Relaxed structures: Y3GeC

Films of Y3GeC with (100) faces were cut to different thicknesses. Each has the bulk's composition, and bare surfaces. Indices refer to the conventional cell of the ordered crystal (Cmcm). The in-plane lattice was held at the bulk's, and all atoms relaxed.

Y3GeC (Cmcm), relaxed in PBEsol:
{"group": "Cmcm", "cell": {"a": 3.675, "b": 12.268, "c": 9.503}, "sites": [["C", "4a", 0, 0, 0], ["Ge", "4c", 0, 0.2505, 0.25], ["Y", "4c", 0, 0.0567, 0.75], ["Y", "8f", 0, 0.3715, 0.5503]]}

Y3GeC (Cmcm), relaxed in r2SCAN+SOC:
{"group": "Cmcm", "cell": {"a": 3.758, "b": 12.44, "c": 9.523}, "sites": [["C", "4a", 0, 0, 0], ["Ge", "4c", 0, 0.2501, 0.25], ["Y", "4c", 0, 0.0596, 0.75], ["Y", "8f", 0, 0.3729, 0.5528]]}

The (100) surface of Y3GeC (Cmcm), 3.7 Å film, relaxed in r2SCAN:
20
Lattice="12.4405 0 0 0 9.5234 0 0 0 14.8381" pbc="T T F"
Y 1.922 0 6.104
Y 10.518 0 6.104
Y 1.922 4.762 6.104
Y 10.518 4.762 6.104
Y 6.22 2.381 6.991
Y 6.22 7.143 6.991
C 0 0 7.18
C 0 4.762 7.18
Ge 3.11 2.381 7.419
Ge 9.33 2.381 7.419
Ge 3.11 7.143 7.419
Ge 9.33 7.143 7.419
C 6.22 0 7.658
C 6.22 4.762 7.658
Y 0 2.381 7.847
Y 0 7.143 7.847
Y 4.298 0 8.734
Y 8.143 0 8.734
Y 4.298 4.762 8.734
Y 8.143 4.762 8.734

The (100) surface of Y3GeC (Cmcm), 3.7 Å film, relaxed in PBEsol:
20
Lattice="12.2681 0 0 0 9.5029 0 0 0 14.8381" pbc="T T F"
Y 1.91 0 6.145
Y 10.358 0 6.145
Y 1.91 4.751 6.145
Y 10.358 4.752 6.145
Y 6.134 2.376 6.962
Y 6.134 7.127 6.962
C 0 0 7.24
C 0 4.751 7.24
Ge 3.067 2.376 7.419
Ge 9.201 2.376 7.419
Ge 3.067 7.127 7.419
Ge 9.201 7.127 7.419
C 6.134 0 7.598
C 6.134 4.751 7.598
Y 0 2.376 7.876
Y 0 7.127 7.876
Y 4.224 0 8.694
Y 8.044 0 8.694
Y 4.224 4.752 8.694
Y 8.044 4.751 8.694

The (100) surface of Y3GeC (Cmcm), 3.7 Å film, relaxed in r2SCAN+SOC:
20
Lattice="12.4412 0 0 0 9.5227 0 0 0 14.8381" pbc="T T F"
Y 1.924 0 6.103
Y 10.518 0 6.103
Y 1.924 4.761 6.103
Y 10.518 4.761 6.103
Y 6.221 2.381 6.993
Y 6.221 7.142 6.993
C 0 0 7.178
C 0 4.761 7.178
Ge 3.11 2.381 7.419
Ge 9.331 2.381 7.419
Ge 3.11 7.142 7.419
Ge 9.331 7.142 7.419
C 6.221 0 7.66
C 6.221 4.761 7.66
Y 0 2.381 7.845
Y 0 7.142 7.845
Y 4.297 0 8.735
Y 8.144 0 8.735
Y 4.297 4.761 8.735
Y 8.144 4.761 8.735

The (100) surface of Y3GeC (Cmcm), 5.5 Å film, relaxed in r2SCAN:
30
Lattice="12.4405 0 0 0 9.5234 0 0 0 16.6762" pbc="T T F"
Y 5.954 2.381 6.162
Y 6.486 7.143 6.162
Y 10.771 0.301 6.604
Y 10.771 4.46 6.604
Y 1.669 5.063 6.604
Y 1.669 9.222 6.604
C 6.22 0 6.676
C 6.22 4.762 6.676
Ge 3.094 2.381 6.978
Ge 9.346 7.143 6.978
C 0 0 8.338
Y 4.601 0.033 8.338
Y 0.488 2.381 8.338
Ge 9.615 2.381 8.338
Y 4.601 4.728 8.338
C 0 4.762 8.338
Y 7.839 4.795 8.338
Ge 2.826 7.143 8.338
Y 11.952 7.143 8.338
Y 7.839 9.49 8.338
Ge 3.094 2.381 9.699
Ge 9.346 7.143 9.699
C 6.22 0 10
C 6.22 4.762 10
Y 10.771 0.301 10.072
Y 10.771 4.46 10.072
Y 1.669 5.063 10.072
Y 1.669 9.222 10.072
Y 5.954 2.381 10.514
Y 6.486 7.143 10.514

The (100) surface of Y3GeC (Cmcm), 5.5 Å film, relaxed in PBEsol:
30
Lattice="12.2681 0 0 0 9.5029 0 0 0 16.6762" pbc="T T F"
Y 5.93 2.376 6.239
Y 6.338 7.127 6.239
Y 10.612 0.288 6.631
Y 10.612 4.464 6.631
Y 1.656 5.039 6.631
Y 1.656 9.215 6.631
C 6.134 0 6.704
C 6.134 4.751 6.704
Ge 3.062 2.376 6.988
Ge 9.206 7.127 6.988
C 0 0 8.338
Y 4.519 0.044 8.338
Y 0.46 2.376 8.338
Ge 9.473 2.376 8.338
Y 4.519 4.708 8.338
C 0 4.751 8.338
Y 7.749 4.795 8.338
Ge 2.795 7.127 8.338
Y 11.808 7.127 8.338
Y 7.749 9.459 8.338
Ge 3.062 2.376 9.689
Ge 9.206 7.127 9.689
C 6.134 0 9.972
Y 10.612 0.288 10.046
Y 10.612 4.464 10.046
C 6.134 4.751 9.972
Y 1.656 5.039 10.046
Y 1.656 9.215 10.046
Y 5.93 2.376 10.437
Y 6.338 7.127 10.437

The (100) surface of Y3GeC (Cmcm), 5.5 Å film, relaxed in r2SCAN+SOC:
30
Lattice="12.4412 0 0 0 9.5227 0 0 0 16.6762" pbc="T T F"
Y 5.955 2.381 6.163
Y 6.487 7.142 6.163
Y 10.772 0.301 6.604
Y 10.772 4.461 6.604
Y 1.669 5.062 6.604
Y 1.669 9.222 6.604
C 6.221 0 6.676
C 6.221 4.761 6.676
Ge 3.095 2.381 6.978
Ge 9.347 7.142 6.978
C 0 0 8.338
Y 4.602 0.033 8.338
Y 0.488 2.381 8.338
Ge 9.616 2.381 8.338
Y 4.602 4.729 8.338
C 0 4.761 8.338
Y 7.839 4.794 8.338
Ge 2.825 7.142 8.338
Y 11.953 7.142 8.338
Y 7.839 9.49 8.338
Ge 3.095 2.381 9.699
Ge 9.347 7.142 9.699
C 6.221 0 10
C 6.221 4.761 10
Y 10.772 0.301 10.073
Y 10.772 4.461 10.073
Y 1.669 5.062 10.073
Y 1.669 9.222 10.073
Y 5.955 2.381 10.513
Y 6.487 7.142 10.513

The (100) surface of Y3GeC (Cmcm), 7.4 Å film, relaxed in r2SCAN:
40
Lattice="12.4405 0 0 0 9.5234 0 0 0 18.5143" pbc="T T F"
Y 1.876 0.001 6.302
Y 1.876 4.76 6.302
Y 10.565 4.763 6.302
Y 10.565 9.522 6.302
Y 6.224 2.381 6.728
Y 6.217 7.143 6.728
C 6.22 0 7.172
C 6.22 4.762 7.172
C 0 0 7.638
Ge 3.005 2.381 7.614
Ge 9.433 2.381 7.609
C 0 4.762 7.638
Ge 3.008 7.143 7.609
Ge 9.436 7.143 7.614
Y -0.001 2.381 7.833
Y 0.001 7.143 7.833
Y 4.584 0.002 8.729
Y 4.584 4.759 8.729
Y 7.857 4.764 8.729
Y 7.857 9.521 8.729
Y 10.804 0.002 9.785
Y 1.637 4.764 9.785
Y 10.804 4.759 9.785
Y 1.637 9.521 9.785
Y 6.22 2.381 10.682
Y 6.221 7.143 10.682
C 6.22 0 10.876
Ge 3.212 2.381 10.905
Ge 9.225 2.381 10.9
C 6.22 4.762 10.876
Ge 3.215 7.143 10.9
Ge 9.228 7.143 10.905
C 0 0 11.342
C 0 4.762 11.342
Y 0.004 2.381 11.787
Y 12.437 7.143 11.787
Y 8.096 0.001 12.213
Y 4.344 4.763 12.213
Y 8.096 4.76 12.213
Y 4.344 9.522 12.213

The (100) surface of Y3GeC (Cmcm), 7.4 Å film, relaxed in PBEsol:
40
Lattice="12.2681 0 0 0 9.5029 0 0 0 18.5143" pbc="T T F"
Y 1.847 0 6.371
Y 10.421 0 6.371
Y 1.847 4.751 6.371
Y 10.421 4.752 6.371
Y 6.135 2.376 6.748
Y 6.133 7.127 6.748
C 6.134 0 7.154
C 6.134 4.751 7.154
C 0 0 7.723
Ge 2.971 2.376 7.72
Ge 9.296 2.376 7.72
C 0 4.751 7.723
Ge 2.972 7.127 7.72
Ge 9.297 7.127 7.72
Y 0 2.376 7.896
Y 0 7.127 7.896
Y 4.522 0 8.735
Y 7.747 0 8.735
Y 4.522 4.751 8.735
Y 7.747 4.752 8.735
Y 1.613 0 9.779
Y 10.656 0 9.779
Y 1.613 4.752 9.779
Y 10.656 4.751 9.779
Y 6.134 2.376 10.618
Y 6.134 7.127 10.618
C 6.134 0 10.791
Ge 3.162 2.376 10.794
Ge 9.105 2.376 10.794
C 6.134 4.751 10.791
Ge 3.163 7.127 10.794
Ge 9.106 7.127 10.794
C 0 0 11.361
C 0 4.751 11.361
Y 0.001 2.376 11.767
Y -0.001 7.127 11.767
Y 4.287 0 12.144
Y 7.981 0 12.144
Y 4.287 4.752 12.144
Y 7.981 4.751 12.144

The (100) surface of Y3GeC (Cmcm), 7.4 Å film, relaxed in r2SCAN+SOC:
40
Lattice="12.4412 0 0 0 9.5227 0 0 0 18.5143" pbc="T T F"
Y 1.877 0.001 6.301
Y 10.564 -0.001 6.301
Y 1.877 4.761 6.301
Y 10.564 4.762 6.301
Y 6.223 2.381 6.728
Y 6.218 7.142 6.728
C 6.221 0 7.171
C 6.221 4.761 7.171
C 0 0 7.637
Ge 3.006 2.381 7.614
Ge 9.435 2.381 7.612
C 0 4.761 7.637
Ge 3.007 7.142 7.612
Ge 9.435 7.142 7.614
Y 0 2.381 7.829
Y 0 7.142 7.829
Y 4.585 0.001 8.73
Y 7.856 -0.001 8.73
Y 4.585 4.76 8.73
Y 7.856 4.762 8.73
Y 1.635 -0.001 9.784
Y 10.806 0.001 9.784
Y 1.635 4.762 9.784
Y 10.806 4.76 9.784
Y 6.221 2.381 10.685
Y 6.221 7.142 10.685
C 6.221 0 10.878
Ge 3.214 2.381 10.902
Ge 9.227 2.381 10.9
C 6.221 4.761 10.878
Ge 3.215 7.142 10.9
Ge 9.227 7.142 10.902
C 0 0 11.343
C 0 4.761 11.343
Y 0.002 2.381 11.786
Y 12.439 7.142 11.786
Y 4.343 -0.001 12.214
Y 8.098 0.001 12.214
Y 4.343 4.762 12.214
Y 8.098 4.761 12.214
